Relaxed structures: Cs4TiGeCl12

One point defect at a time was put into Cs4TiGeCl12: Cl vacancy (next to 1 Ti); O interstitial. The perfect cell has 36 atoms. Its lattice was held, and the atoms relaxed.

A neutral Cl vacancy (next to 1 Ti) in Cs4TiGeCl12 (R-3m), 36-atom cell, spin-polarized, relaxed in PBE:
35
Lattice="-3.7479 6.4915 0 3.7479 6.4915 0 0 -4.3277 -24.4646" pbc="T T T"
Cl 2.108 3.093 -23.09
Cl -0.015 6.77 -23.09
Cs -0.089 -0.051 -22.704
Cl -0.153 1.865 -19.721
Cl -2.21 5.426 -19.721
Cl 1.922 5.437 -19.7
Cs -0.178 8.553 -19.662
Ge -0.146 -0.084 -18.327
Cl -0.126 -2.007 -16.967
Cl -1.801 0.894 -16.967
Cl 1.546 0.893 -16.993
Cs -0.117 4.26 -16.794
Cs -0.023 -0.013 -13.757
Cl -1.691 3.351 -13.583
Cl 1.658 3.352 -13.613
Cl -0.016 6.251 -13.613
Ti 0 4.328 -12.239
Cl 0.016 2.404 -10.863
Cl -1.658 5.303 -10.863
Cl 1.692 5.304 -10.894
Cs 0.023 8.669 -10.73
Cs 0.103 4.387 -7.693
Cl -1.556 7.757 -7.502
Cl 1.787 7.757 -7.5
Cl 0.116 10.652 -7.5
Ge 0.12 8.725 -6.149
Cs 0.155 0.089 -4.816
Cl -1.946 3.204 -4.764
Cl 2.191 3.201 -4.767
Cl 0.12 6.788 -4.767
Cl 2.024 5.496 -1.651
Cs 0.157 8.746 -1.733
Cl 0.225 1.995 -1.053
Cl -1.908 5.689 -1.053
Ti 3.495 6.346 -0.193

A neutral O interstitial in Cs4TiGeCl12 (R-3m), 36-atom cell, relaxed in PBE:
37
Lattice="-3.7479 6.4915 0 3.7479 6.4915 0 0 -4.3277 -24.4646" pbc="T T T"
Ti 3.616 2.236 -24.416
O -2.656 3.074 -23.27
Cl -0.995 3.139 -23.088
Cl -0.106 6.749 -23.085
Cs 0.035 -0.243 -22.961
Cl 1.885 3.16 -23.013
Cs -0.067 8.511 -19.884
Cl -0.047 1.753 -19.719
Cl -2.144 5.376 -19.706
Cl 2.042 5.392 -19.703
Ge -0.053 -0.143 -18.358
Cl -0.053 -2.04 -16.995
Cl -1.702 0.828 -17.01
Cl 1.609 0.818 -17.018
Cs -0.049 4.203 -16.845
Cs -0.05 -0.058 -13.792
Cl -0.05 6.205 -13.659
Cl -1.724 3.308 -13.638
Cl 1.623 3.307 -13.638
Ti -0.051 4.286 -12.28
Cl -0.051 2.367 -10.9
Cl -1.725 5.264 -10.922
Cl 1.623 5.264 -10.922
Cs -0.052 8.626 -10.765
Cs -0.057 4.359 -7.713
Cl -0.063 10.593 -7.574
Cl -1.715 7.724 -7.536
Cl 1.598 7.729 -7.539
Ge -0.059 8.702 -6.21
Cl -2.146 3.192 -4.872
Cl 2.036 3.182 -4.862
Cl -0.053 6.814 -4.827
Cs -0.066 0.066 -4.577
Cs -0.004 8.826 -1.746
Cl -0.212 2 -1.373
Cl 2 5.527 -1.382
Cl -2.118 5.702 -1.259
